Monoclinic AgFe4V3O12 from first principles

The starting structure is that of AgCu3V4O12 (Im-3), with V replaced by Fe, and Cu replaced by V.

Method
VASP relaxed the atoms and the lattice in PBE+U, with PBE PAW potentials (O, V_pv, Fe_pv, Ag), a 520 eV cutoff, Gaussian smearing of 0.05 eV, U = 3.25 eV on V d, U = 5.3 eV on Fe d and 4×4×4 k-points along the computed cell's own vectors. r2SCAN was run once at that geometry, with no U, from the same starting spins. The spins are collinear and spin–orbit coupling is left out, so no moment has an orbital part. An atom's moment is the part within a sphere round it, so the atoms' moments needn't add up to the cell's. In a test, such moments on V to Ni lay typically 0.2 to 0.4 μB from measured ordered moments. In a test, a search of spin orders like the one below ended with antiparallel spins for three in four known antiferromagnets, and with parallel ones for seven in eight ferromagnets.

Computing times, on virtual CPUs of a shared server
Method | k-points | Work | Runs | Total CPU time
PBE+U (VASP) | 4×4×4 | 1 cell of 20 atoms, relaxed | 22 | 9.6 h
r2SCAN (VASP) | 4×4×4 | 1 cell of 20 atoms, fixed geometry | 1 | 52 min
A total includes any relaxation, mostly from another method's geometry, and further runs for band edges, spin states, other properties or references, whose cells and meshes can differ.

A machine-learned potential finds that the relaxed structure, once disturbed, distorts and gains about 101 meV per atom or more. The PBE+U formation energy is against the pure elements, each relaxed by the same method but with no U on V or Fe. It includes the fitted corrections of Wang et al. (2021) that the Materials Project uses: −0.687 eV for each O, −1.700 eV for each V and −2.256 eV for each Fe. In a test on known compounds, such values lay typically 0.05 eV per atom from measured enthalpies, and over 0.18 in one case of ten. It doesn't show whether the crystal is stable against other compounds.

Structure
The crystal is monoclinic (C2/m). Its 20-atom cell in JSON:
{"lattice_angstrom": [[-3.6188, 3.6381, 3.8513], [3.6188, -3.6381, 3.8513], [3.8339, 3.8532, -3.8513]], "species": ["O", "O", "O", "O", "O", "O", "O", "O", "O", "O", "O", "O", "V", "V", "V", "Fe", "Fe", "Fe", "Fe", "Ag"], "fractional": [[0.1416, 0.2933, 0.4349], [0.8584, 0.7067, 0.5651], [0.777, 0.3608, 0.1378], [0.223, 0.6392, 0.8622], [0.4996, 0.1813, 0.3122], [0.5004, 0.8187, 0.6878], [0.1309, 0.8127, 0.3122], [0.8691, 0.1873, 0.6878], [0.3347, 0.5035, 0.192], [0.6653, 0.4965, 0.808], [0.3116, 0.1428, 0.808], [0.6884, 0.8572, 0.192], [0.0, 0.5, 0.5], [0.5, 0.0, 0.5], [0.5, 0.5, 0.0], [0.5, 0.5, 0.5], [0.0, 0.0, 0.5], [0.5, 0.0, 0.0], [0.0, 0.5, 0.0], [0.0, 0.0, 0.0]]}

Spin moments in μB, in the same order of atoms:
PBE+U: 0.03 0.03 −0.12 −0.12 −0.01 −0.01 −0.01 −0.01 0.03 0.03 0.03 0.03 1.16 1.89 −0.99 4.25 4.25 −4.25 −4.25 −0.01
r2SCAN: 0.04 0.04 −0.16 −0.16 −0.01 −0.01 −0.01 −0.01 0.04 0.04 0.04 0.04 1.21 1.79 −0.99 4.00 4.00 −4.03 −4.03 −0.01

Results
Net spin moment of the 20-atom cell: PBE+U gives 2.00 μB, r2SCAN gives 1.91 μB
Formation energy: PBE+U gives −1.740 eV/atom
Volume: PBE+U gives 10.74 Å³ per atom

In PBE+U the state given has antiparallel spins that don't cancel, and a gap at the computed k-points. Its spins started with sizes of 3 μB on V and 5 μB on Fe. The crystal was first relaxed from a start with parallel spins, and two other patterns of signs were then tried at that geometry. The lower lay 65 meV per atom of Fe or V below the first state, so it was relaxed in its turn and is the one given. The first had parallel spins, with a net moment of 24.00 μB for this cell. An order that wasn't tried may lie lower. The relaxation kept the symmetry of the atoms and their starting spins. Any distortions of under 0.02 Å were then averaged out. The crystal started in the space group Im-3 and ended in C2/m. That change may belong to this one state at 0 K, and need not be seen in a sample.